Computed properties of Ta4ON (I-4m2)

Ta4ON was derived from Ta4CN (I-4m2; itself made from Mo2N by substitution) by replacing C by O.

Method
r2SCAN: meta-GGA DFT (our DFT code), gave the structure
PBEsol: plane-wave DFT (our DFT code), relaxed for itself

Computing times, on virtual CPUs of a shared AMD EPYC server
Method | k-points | One run
r2SCAN (our DFT code) | 12×12×12 | 98 s on 1 CPU
PBEsol (our DFT code) | 12×12×12 | 60 s on 1 CPU
r2SCAN+rVV10 (VASP) | 12×12×12 | not given
MS0 (VASP) | 12×12×12 | not given
HSE06 (our DFT code) | 10×10×10 | 50 s on 8 CPUs
One run is the wall time to compute the 6-atom cell from scratch, at fixed geometry with those k-points, plus any analysis of its bands, orbitals and charges, which differs between methods.

The plasma energy is the unscreened one, from the bands' slopes on the Fermi surface, which was sampled on a fine grid of its own, and not on the k-mesh. It is not the plasmon's energy, which is shifted by transitions between bands. Among metals that have been measured, Drude fits to optical data mostly come within 10% of such values for simple and noble metals. They are up to about 40% lower for transition metals and their compounds, and lower still for strongly correlated ones. The mean over directions is a root mean square. Spin-orbit coupling can matter with Ta: in tests on metals with 5d elements, it lowered the plasma energy by 5% typically and 17% at most. The resistivity is only the part that phonons cause in a perfect, ordered crystal, by the Boltzmann equation with harmonic phonons and no thermal expansion. In tests, half of 74 compounds measured 1.1 to 2 times r2SCAN's value, or 1.2 to 2.1 times PBEsol's, in part from their defects. A quarter measured more, carbides often several times as much, and a few about a third less than was computed. Oxides are less sure: in IrO₂, both functionals give only about a quarter of a clean crystal's value. Spin-orbit coupling is left out, and can matter with Ta: in tests with Ta, W, Re, Ir and Pt, leaving it out put the resistivity 4 to 36% low. The mean over directions is the inverse of the mean conductivity, and is near a polycrystal's value.

Properties
Method | Formation energy (eV/atom) | Volume per atom (Å³) | Resistivity from phonons at 300 K (mean over directions), in μΩ cm | Drude plasma energy (mean over directions), in eV
r2SCAN | −1.103 | 13.18 | 23.4 | 4.84
PBEsol | −1.092 | 12.98 | 22.4 | 4.87

It has no band gap in r2SCAN, and the states at the Fermi level are mainly Ta d. It has none in HSE06 either.

Stability
At 0 K, r2SCAN finds no imaginary vibration in a supercell of 384 atoms, though the machine-learned potential SevenNet-l3i5 finds it unstable, with imaginary vibration at the zone centre (down to 52i cm⁻¹).

Structure
The crystal is tetragonal (I-4m2). Its primitive cell in JSON:
{"lattice_angstrom": [[-2.2089, 2.2089, 4.0519], [2.2089, -2.2089, 4.0519], [2.2089, 2.2089, -4.0519]], "species": ["O", "N", "Ta", "Ta", "Ta", "Ta"], "fractional": [[0.25, 0.75, 0.5], [0.5, 0.5, 0.0], [0.9773, 0.4773, 0.5], [0.2341, 0.2341, 0.0], [0.5227, 0.0227, 0.5], [0.7659, 0.7659, 0.0]]}